Monoclinic CsK2Cr3Te6 from first principles

CsK2Cr3Te6 was built from CsCrTe2 (R-3m) by replacing 66.7% of the Cs by K in an ordered pattern.

How was it computed?
VASP relaxed the cell in r2SCAN, with PBE PAW potentials (K_sv, Cr, Te, Cs_sv), a 450 eV cutoff, Gaussian smearing of 0.02 eV. That geometry also served for the hybrid HSE06 (VASP). A copy was also relaxed with PBEsol (VASP).

Computing times, on virtual CPUs of a shared Intel Xeon server
Method | k-points | One run
r2SCAN (VASP) | 4×4×3 | not given
PBEsol (VASP) | 4×4×3 | not given
B3LYP (VASP) | 3×3×2 | not given
HSE06 (VASP) | 3×3×2 | not given
PBEsol+DMFT (w2dynamics) | 6×6×4 | 18 min on 16 CPUs
One run is the wall time to compute the 12-atom cell from scratch, at fixed geometry with those k-points, plus any analysis of its bands, orbitals and charges, which differs between methods. DMFT's k-points and times are for primitive cells, which can have fewer atoms, and one run covers its bands and all the iterations of its loop.

Spin-orbit coupling is left out of the properties listed below, though the crystal holds Te. The spins were started parallel, and another order may lie lower.

Where are the atoms?
The crystal is monoclinic (C2/m). Its primitive cell in extended XYZ format, in Å:
12
Lattice="0 7.2338 -0.0018 -6.264 -3.6169 0.0009 0 -2.4134 8.2014" pbc="T T T"
Cr -4.176 2.41 4.1
Cr -2.099 -1.207 4.101
Cr -6.253 -1.207 4.101
Te -0.042 -0.025 5.533
Te -4.176 0.046 5.532
Te -2.046 3.592 5.532
Te -4.176 -2.459 2.669
Te -2.046 1.228 2.668
Te -0.042 4.845 2.667
K -6.26 3.617 -0.001
K -2.092 3.617 -0.001
Cs -4.176 0 0

What is known of its stability?
At 0 K, the machine-learned potential MACE-MPA-0 finds no imaginary vibration at the zone centre. Its r2SCAN energy of mixing from CsCrTe2 and KCrTe2 in the R-3m structure is +12 meV/atom.

What does the calculation predict?
Property | r2SCAN | HSE06 | PBEsol
Band gap (eV) | 0.47 | 0.69 | 0.41
Formation energy (eV/atom) | −0.792 | n/a | −0.487
Spin moment per atom (μB) | 0.75 | 0.75 | 0.75
Volume per atom (Å³) | 30.97 | n/a | 29.37

In r2SCAN the valence edge is mainly Te p; the conduction edge is mainly Cr d. The hybrid B3LYP in the program VASP disagrees on the band gap, giving 1.20 eV. Dynamical mean-field theory (PBEsol+DMFT in w2dynamics; U = 4.5 eV and J = 0.7 eV on Cr d; a static U of 2 eV on Te p) describes the paramagnet at 600 K. Such results depend on U and J, and a gap is typically 0.6 eV off. The paramagnet is an insulator, whose states are 6% Cr d just below the gap and 43% just above. It has a gap of about 0.6 eV and unscreened d moments of up to 3.5 μB.